Relaxed structures: Y3Co2

Films of Y3Co2 were cut with (0001), (10-10) or (10-11) faces. Each has the bulk's composition, and bare surfaces. The in-plane lattice was held at the bulk's, and all atoms relaxed.

Y3Co2 (P-3m1), relaxed in PBEsol:
{"group": "P-3m1", "cell": {"a": 4.578, "c": 5.791}, "sites": [["Co", "2d", "1/3", "2/3", 0.8455], ["Y", "1a", 0, 0, 0], ["Y", "2d", "1/3", "2/3", 0.3328]]}

Y3Co2 (P-3m1), relaxed in r2SCAN:
{"group": "P-3m1", "cell": {"a": 4.617, "c": 5.89}, "sites": [["Co", "2d", "1/3", "2/3", 0.8471], ["Y", "1a", 0, 0, 0], ["Y", "2d", "1/3", "2/3", 0.3319]]}

The (0001) surface of Y3Co2 (P-3m1), 11.6 Å film, relaxed in PBEsol:
10
Lattice="4.5781 0 0 -2.289 3.9647 0 0 0 22.6464" pbc="T T F"
Y 0 2.643 6.512
Co 2.289 1.322 7.621
Y 0 0 8.464
Co 0 2.643 9.263
Y 2.289 1.322 10.349
Y 0 2.643 12.298
Co 2.289 1.322 13.383
Y 0 0 14.182
Co 0 2.643 15.026
Y 2.289 1.322 16.134

The (0001) surface of Y3Co2 (P-3m1), 11.6 Å film, relaxed in r2SCAN:
10
Lattice="4.617 0 0 -2.3085 3.9985 0 0 0 22.6464" pbc="T T F"
Y 0 2.666 6.432
Co 2.309 1.333 7.557
Y 0 0 8.414
Co 0 2.666 9.224
Y 2.309 1.333 10.324
Y 0 2.666 12.322
Co 2.309 1.333 13.423
Y 0 0 14.232
Co 0 2.666 15.089
Y 2.309 1.333 16.214

The (10-10) surface of Y3Co2 (P-3m1), 11.9 Å film, relaxed in PBEsol:
15
Lattice="4.5781 0 0 0 5.7914 0 0 0 23.5725" pbc="T T F"
Y 0 2.076 6.753
Co 0 4.876 7.048
Y 2.289 5.29 7.773
Co 0 0.8 9.01
Y 0 3.747 9.489
Y 2.289 1.785 10.321
Co 2.289 4.842 10.538
Y 0 0 11.786
Co 2.289 0.95 13.034
Y 2.289 4.007 13.251
Y 0 2.045 14.083
Co 0 4.992 14.563
Y 2.289 0.501 15.799
Co 0 0.915 16.524
Y 0 3.715 16.82

The (10-11) surface of Y3Co2 (P-3m1), 9.8 Å film, relaxed in PBEsol:
15
Lattice="7.3823 -0.0001 0 -1.4195 4.3525 0 0 0 21.7278" pbc="T T F"
Y 0.235 2.484 6.622
Co 5.427 4.178 7.233
Y 4.369 1.425 7.37
Co 2.316 3.163 8.198
Y 1.561 0.509 8.817
Y 4.601 3.908 9.71
Co 3.815 1.244 10.118
Y 1.705 2.964 10.864
Co 1.014 0.331 11.61
Y 6.191 2.019 12.018
Y 3.268 1.066 12.91
Co 1.093 2.764 13.53
Y 0.46 0.15 14.357
Co 5.365 1.75 14.494
Y 3.174 3.443 15.106

The (10-11) surface of Y3Co2 (P-3m1), 9.8 Å film, relaxed in r2SCAN:
15
Lattice="7.4835 0.0124 0 -1.4315 4.3895 0 0 0 21.7278" pbc="T T F"
Y 0.21 2.497 6.603
Co 5.468 4.211 7.181
Y 4.377 1.428 7.314
Co 2.341 3.192 8.165
Y 1.565 0.51 8.807
Y 4.653 3.946 9.679
Co 3.852 1.256 10.107
Y 1.733 2.993 10.864
Co 1.046 0.341 11.62
Y 6.297 2.054 12.049
Y 3.332 1.087 12.92
Co 1.125 2.795 13.563
Y 0.52 0.17 14.414
Co 5.482 1.788 14.547
Y 3.256 3.49 15.125
